Relaxed structures: ZnO2

Biaxial strain was applied to ZnO2 in the (001) plane. Positive strain is tensile. The atoms and the rest of the lattice relaxed, so that the only stress is the imposed one.

ZnO2 (Pa-3), relaxed in LDA+U (VASP):
{"group": "Pa-3", "cell": {"a": 4.66}, "sites": [["O", "8c", 0.0909, 0.5909, 0.9091], ["Zn", "4a", 0, 0, 0]]}

ZnO2 (Pa-3), relaxed in AM05 (SIESTA):
{"group": "Pa-3", "cell": {"a": 4.879}, "sites": [["O", "8c", 0.0878, 0.5878, 0.9122], ["Zn", "4a", 0, 0, 0]]}

ZnO2 (Pa-3), +1% biaxial strain in the (001) plane, relaxed in HSE06 (our DFT code):
{"group": "Pbca", "cell": {"a": 4.842, "b": 4.934, "c": 4.934}, "sites": [["O", "8c", 0.0859, 0.0855, 0.4147], ["Zn", "4a", 0, 0, 0]]}

ZnO2 (Pa-3), +1% biaxial strain in the (001) plane, relaxed in PBEsol (our DFT code):
{"group": "Pbca", "cell": {"a": 4.825, "b": 4.917, "c": 4.917}, "sites": [["O", "8c", 0.0876, 0.0873, 0.413], ["Zn", "4a", 0, 0, 0]]}

ZnO2 (Pa-3), +1% biaxial strain in the (001) plane, relaxed in r2SCAN (our DFT code):
{"group": "Pbca", "cell": {"a": 4.829, "b": 4.921, "c": 4.921}, "sites": [["O", "8c", 0.0878, 0.0876, 0.4127], ["Zn", "4a", 0, 0, 0]]}

ZnO2 (Pa-3), +1% biaxial strain in the (001) plane, relaxed in AM05 (SIESTA):
{"group": "Pbca", "cell": {"a": 4.837, "b": 4.928, "c": 4.928}, "sites": [["O", "8c", 0.0876, 0.0878, 0.4124], ["Zn", "4a", 0, 0, 0]]}

ZnO2 (Pa-3), +2% biaxial strain in the (001) plane, relaxed in HSE06 (our DFT code):
{"group": "Pbca", "cell": {"a": 4.8, "b": 4.983, "c": 4.983}, "sites": [["O", "8c", 0.0861, 0.0851, 0.4153], ["Zn", "4a", 0, 0, 0]]}

ZnO2 (Pa-3), +2% biaxial strain in the (001) plane, relaxed in PBEsol (our DFT code):
{"group": "Pbca", "cell": {"a": 4.783, "b": 4.966, "c": 4.966}, "sites": [["O", "8c", 0.0878, 0.087, 0.4135], ["Zn", "4a", 0, 0, 0]]}

ZnO2 (Pa-3), +2% biaxial strain in the (001) plane, relaxed in r2SCAN (our DFT code):
{"group": "Pbca", "cell": {"a": 4.787, "b": 4.97, "c": 4.97}, "sites": [["O", "8c", 0.0879, 0.0873, 0.4132], ["Zn", "4a", 0, 0, 0]]}

ZnO2 (Pa-3), +2% biaxial strain in the (001) plane, relaxed in AM05 (SIESTA):
{"group": "Pbca", "cell": {"a": 4.794, "b": 4.976, "c": 4.976}, "sites": [["O", "8c", 0.0878, 0.0875, 0.413], ["Zn", "4a", 0, 0, 0]]}

ZnO2 (Pa-3), +3% biaxial strain in the (001) plane, relaxed in HSE06 (our DFT code):
{"group": "Pbca", "cell": {"a": 4.761, "b": 5.032, "c": 5.032}, "sites": [["O", "8c", 0.0865, 0.0847, 0.4159], ["Zn", "4a", 0, 0, 0]]}

ZnO2 (Pa-3), +3% biaxial strain in the (001) plane, relaxed in PBEsol (our DFT code):
{"group": "Pbca", "cell": {"a": 4.744, "b": 5.015, "c": 5.015}, "sites": [["O", "8c", 0.0881, 0.0866, 0.4141], ["Zn", "4a", 0, 0, 0]]}

ZnO2 (Pa-3), +3% biaxial strain in the (001) plane, relaxed in r2SCAN (our DFT code):
{"group": "Pbca", "cell": {"a": 4.748, "b": 5.019, "c": 5.019}, "sites": [["O", "8c", 0.0882, 0.0869, 0.4137], ["Zn", "4a", 0, 0, 0]]}

ZnO2 (Pa-3), +3% biaxial strain in the (001) plane, relaxed in LDA+U (VASP):
{"group": "Pbca", "cell": {"a": 4.562, "b": 4.799, "c": 4.799}, "sites": [["O", "8c", 0.0914, 0.0899, 0.4106], ["Zn", "4a", 0, 0, 0]]}

ZnO2 (Pa-3), +3% biaxial strain in the (001) plane, relaxed in AM05 (SIESTA):
{"group": "Pbca", "cell": {"a": 4.756, "b": 5.025, "c": 5.025}, "sites": [["O", "8c", 0.0879, 0.0871, 0.4134], ["Zn", "4a", 0, 0, 0]]}

ZnO2 (Pa-3), +3% biaxial strain in the (001) plane, other dimensions held, relaxed in HSE06 (our DFT code):
{"group": "Pbca", "cell": {"a": 4.885, "b": 5.032, "c": 5.032}, "sites": [["O", "8c", 0.0858, 0.0842, 0.4161], ["Zn", "4a", 0, 0, 0]]}

ZnO2 (Pa-3), +3% biaxial strain in the (001) plane, other dimensions held, relaxed in PBEsol (our DFT code):
{"group": "Pbca", "cell": {"a": 4.869, "b": 5.015, "c": 5.015}, "sites": [["O", "8c", 0.0874, 0.0861, 0.4143], ["Zn", "4a", 0, 0, 0]]}

ZnO2 (Pa-3), +3% biaxial strain in the (001) plane, other dimensions held, relaxed in r2SCAN (our DFT code):
{"group": "Pbca", "cell": {"a": 4.873, "b": 5.019, "c": 5.019}, "sites": [["O", "8c", 0.0877, 0.0864, 0.414], ["Zn", "4a", 0, 0, 0]]}

ZnO2 (Pa-3), +3% biaxial strain in the (001) plane, other dimensions held, relaxed in AM05 (SIESTA):
{"group": "Pbca", "cell": {"a": 4.879, "b": 5.025, "c": 5.025}, "sites": [["O", "8c", 0.0874, 0.0866, 0.4138], ["Zn", "4a", 0, 0, 0]]}
